Relaxed structures: Ti2Ag5

In Ti2Ag5, every Ti atom was replaced by Sc, V, Zr or Hf. Each began in the structure of Ti2Ag5, and the atoms and the lattice relaxed within its symmetry.

Ti2Ag5 (I4/mmm), relaxed in PBEsol (VASP):
{"group": "I4/mmm", "cell": {"a": 2.863, "c": 28.333}, "sites": [["Ag", "2a", 0, 0, 0], ["Ag", "4e", 0, 0, 0.1437], ["Ag", "4e", 0, 0, 0.4285], ["Ti", "4e", 0, 0, 0.2831]]}

Ti2Ag5 (I4/mmm), relaxed in LDA (Quantum ESPRESSO):
{"group": "I4/mmm", "cell": {"a": 2.827, "c": 28.07}, "sites": [["Ag", "2a", 0, 0, 0], ["Ag", "4e", 0, 0, 0.1436], ["Ag", "4e", 0, 0, 0.4286], ["Ti", "4e", 0, 0, 0.2834]]}

Ti2Ag5 (I4/mmm), relaxed in MS-B86bl (VASP):
{"group": "I4/mmm", "cell": {"a": 2.916, "c": 28.272}, "sites": [["Ag", "2a", 0, 0, 0], ["Ag", "4e", 0, 0, 0.1441], ["Ag", "4e", 0, 0, 0.4283], ["Ti", "4e", 0, 0, 0.2835]]}

Hf2Ag5 (I4/mmm), relaxed in LDA (Quantum ESPRESSO):
{"group": "I4/mmm", "cell": {"a": 3.012, "c": 26.946}, "sites": [["Ag", "2a", 0, 0, 0], ["Ag", "4e", 0, 0, 0.1346], ["Ag", "4e", 0, 0, 0.4331], ["Hf", "4e", 0, 0, 0.2889]]}

Hf2Ag5 (I4/mmm), relaxed in r2SCAN (VASP):
{"group": "I4/mmm", "cell": {"a": 3.08, "c": 27.617}, "sites": [["Ag", "2a", 0, 0, 0], ["Ag", "4e", 0, 0, 0.1357], ["Ag", "4e", 0, 0, 0.4326], ["Hf", "4e", 0, 0, 0.2881]]}

Hf2Ag5 (I4/mmm), relaxed in MS-B86bl (VASP):
{"group": "I4/mmm", "cell": {"a": 3.079, "c": 27.467}, "sites": [["Ag", "2a", 0, 0, 0], ["Ag", "4e", 0, 0, 0.1361], ["Ag", "4e", 0, 0, 0.4324], ["Hf", "4e", 0, 0, 0.2881]]}

V2Ag5 (I4/mmm), held on the lattice of Ti2Ag5, relaxed in PBEsol (VASP):
{"group": "I4/mmm", "cell": {"a": 2.863, "c": 28.332}, "sites": [["Ag", "2a", 0, 0, 0], ["Ag", "4e", 0, 0, 0.1508], ["Ag", "4e", 0, 0, 0.4248], ["V", "4e", 0, 0, 0.2757]]}
